Relaxed structures: PdNiGe2

In PdNiGe2, every Ge atom was replaced by Si or Sn. Each began in the structure of PdNiGe2, and the atoms and the lattice relaxed within its symmetry.

PdNiSn2 (Pmn21), relaxed in PBEsol (VASP):
{"group": "Pmn2_1", "cell": {"a": 3.852, "b": 6.007, "c": 6.125}, "sites": [["Ni", "2a", 0, 0.7563, 0.815], ["Pd", "2a", 0, 0.2676, 0.6832], ["Sn", "2a", 0, 0.4307, 0.1008], ["Sn", "2a", 0, 0.9472, 0.401]]}

PdNiSi2 (Pmn21), held on the lattice of PdNiGe2, relaxed in PBEsol (VASP):
{"group": "Pmn2_1", "cell": {"a": 3.518, "b": 5.537, "c": 5.979}, "sites": [["Ni", "2a", 0, 0.7502, 0.803], ["Pd", "2a", 0, 0.2557, 0.6891], ["Si", "2a", 0, 0.4253, 0.0839], ["Si", "2a", 0, 0.934, 0.424]]}
